Relaxed structures: Au3Cu3Sn2

One point defect at a time was put into Au3Cu3Sn2: Au-on-Cu antisite (11-fold site); Sn vacancy (site 2 of 2); H interstitial. The perfect cell has 32 atoms. Its lattice was held, and the atoms relaxed.

Au3Cu3Sn2 (Amm2), relaxed in LDA:
{"group": "Amm2", "cell": {"a": 4.239, "b": 6.02, "c": 10.099}, "sites": [["Au", "2b", 0.5, 0, 0.1758], ["Au", "4d", 0, 0.2466, 0.0669], ["Cu", "2a", 0, 0, 0.8471], ["Cu", "4e", 0.5, 0.2082, 0.9124], ["Sn", "2a", 0, 0, 0.3416], ["Sn", "2b", 0.5, 0, 0.6769]]}

A neutral Au-on-Cu antisite (11-fold site) in Au3Cu3Sn2 (Amm2), 32-atom cell, relaxed in LDA:
32
Lattice="-4.239 6.02 0 4.239 6.02 0 0 0 -10.0989" pbc="T T T"
Au 0.121 1.397 -9.582
Au -0.121 7.417 -9.582
Au 0.028 4.503 -9.269
Au -0.028 10.523 -9.269
Au 2.12 6.189 -8.451
Sn 2.12 9.024 -8.518
Sn -2.12 8.981 -8.277
Au -2.12 6.072 -8.201
Cu 0.027 3.145 -6.694
Cu -0.027 9.165 -6.694
Sn 0.121 5.92 -6.616
Sn 4.118 5.92 -6.616
Cu 2.12 7.767 -6.271
Cu -2.12 7.624 -5.962
Cu 2.12 4.106 -5.79
Au -2.12 4.315 -5.777
Au -0.197 1.676 -4.572
Au 0.197 7.696 -4.572
Au 0.144 4.585 -4.12
Au -0.144 10.605 -4.12
Au -2.12 8.72 -3.482
Sn -2.12 5.97 -3.331
Sn 2.12 6.172 -3.15
Au -2.12 3.026 -3.001
Sn 0.19 3.105 -1.582
Cu -0.02 5.828 -1.55
Sn -0.19 9.125 -1.582
Cu 0.02 11.848 -1.55
Cu -2.12 7.182 -1.075
Cu 2.12 7.448 -0.855
Cu -2.12 4.681 -0.758
Cu 2.12 4.947 -0.708

A neutral Sn vacancy (site 2 of 2) in Au3Cu3Sn2 (Amm2), 32-atom cell, relaxed in LDA:
{"group": "Cmm2", "cell": {"a": 8.478, "b": 12.04, "c": 10.099}, "sites": [["Au", "4c", 0.25, 0.25, 0.334], ["Au", "4d", 0.1646, 0, 0.74], ["Au", "4e", 0, 0.1173, 0.4554], ["Au", "4e", 0, 0.1199, 0.9335], ["Au", "4e", 0, 0.3753, 0.4375], ["Au", "4e", 0, 0.3825, 0.9296], ["Cu", "2a", 0, 0, 0.1509], ["Cu", "2b", 0, 0.5, 0.1501], ["Cu", "4e", 0, 0.2408, 0.6663], ["Cu", "8f", 0.2414, 0.3492, 0.5861], ["Cu", "8f", 0.2495, 0.1053, 0.0935], ["Sn", "2b", 0, 0.5, 0.6851], ["Sn", "4c", 0.25, 0.25, 0.8323], ["Sn", "4d", 0.2461, 0, 0.3298], ["Sn", "4e", 0, 0.2518, 0.1601]]}

A neutral H interstitial in Au3Cu3Sn2 (Amm2), 32-atom cell, relaxed in LDA:
33
Lattice="-4.239 6.02 0 4.239 6.02 0 0 0 -10.0989" pbc="T T T"
Au 0.143 1.515 -9.355
Au 0.143 10.525 -9.355
Au -0.104 4.5 -9.344
Au -0.104 7.54 -9.344
Au 2.138 6.02 -8.828
Sn 2.139 3.105 -8.218
Sn 2.139 8.935 -8.218
Au -2.102 6.02 -8.121
Sn 0.385 6.02 -6.668
Sn 3.894 6.02 -6.67
Cu 0.021 3.005 -6.548
Cu 0.021 9.035 -6.548
H -2.096 6.02 -6.258
Cu -2.1 4.349 -5.915
Cu -2.1 7.691 -5.915
Cu 2.142 4.082 -5.711
Cu 2.142 7.958 -5.711
Au 0.064 1.508 -4.331
Au -0.021 4.503 -4.338
Au -0.021 7.537 -4.338
Au 0.064 10.532 -4.331
Sn 2.135 6.02 -3.284
Au -2.098 2.993 -3.198
Sn -2.091 6.02 -3.232
Au -2.098 9.047 -3.198
Sn 0.022 3.014 -1.54
Cu -4.226 6.02 -1.477
Cu 0.035 6.02 -1.459
Sn 0.022 9.026 -1.54
Cu 2.144 4.706 -0.98
Cu 2.144 7.334 -0.98
Cu -2.097 4.765 -0.905
Cu -2.097 7.275 -0.905
